Cd3Pb2Se4Te (R3m)

This crystal was derived from Cd3Zn2Se4Te (R3m; itself made from CdSe by substitution) by replacing Zn by Pb.

The geometry is from r2SCAN (500 eV cutoff) under symmetry constraints. Values from the hybrid HSE06, PBEsol and the hybrid HISS+SOC follow a separate relaxation.

Computing times, on virtual CPUs of a shared AMD EPYC server
Method | k-points | One run
r2SCAN | 7×7×7 | 2.2 min on 2 CPUs
PBEsol | 7×7×7 | 2.3 min on 1 CPU
r2SCAN+rVV10 | 7×7×7 | 80 s on 2 CPUs
HSE06 | 4×4×4 | 1.7 min on 4 CPUs
HISS+SOC | 4×4×4 | 3.6 min on 16 CPUs
One run is the wall time to compute the 10-atom cell from scratch, at fixed geometry with those k-points, plus any analysis of its bands, orbitals and charges, which differs between methods. Semilocal runs correct the energies, forces and stresses of HSE06 and HISS+SOC for a coarse k-mesh, and a single run's time leaves them out.

An atom moved by 0.9 Å as the cell relaxed, so its bonds may not be those that it was built with. A machine-learned potential finds that this structure, once disturbed, distorts and gains at least 57 meV per atom. HISS is a doubly range-separated hybrid on PBE, with exact exchange only at middle range. The HSE06 k-mesh is coarse, which can put its gap about 0.1 eV off.

The crystal is trigonal (R3m). Its primitive cell in extended XYZ format, in Å:
10
Lattice="2.2243 3.8526 0 -2.2243 3.8526 0 0 -2.5684 19.8615" pbc="T T T"
Pb 0 5.137 19.523
Pb 0 2.568 4.161
Se 0 2.568 18.171
Se 0 0 14.729
Se 0 5.137 11.279
Se 0 0 2.776
Cd 0 2.568 15.458
Cd 0 0 12.019
Cd 0 5.137 8.588
Te 0 2.568 7.498

At 0 K, r2SCAN finds a vibration that is very soft or unstable.

Property | Method and value
Band gap (eV) | r2SCAN gives 0.61, HSE06 gives 0.98, PBEsol gives 0.27, HISS+SOC gives 0.56
Formation energy (eV/atom) | r2SCAN gives −0.582, HSE06 gives −0.570, PBEsol gives −0.401
Volume per atom (Å³) | r2SCAN gives 34.04, HSE06 gives 34.24, PBEsol gives 33.08, HISS+SOC gives 33.61
Harmonic-mean electron mass (m_e) | HISS+SOC gives 0.659
Harmonic-mean hole mass (m_e) | r2SCAN gives 0.35, HSE06 gives 0.35, HISS+SOC gives 0.30
Highest TO phonon at Γ (cm⁻¹) | PBEsol gives 184

In r2SCAN the gap is direct; the valence edge is mainly Te p.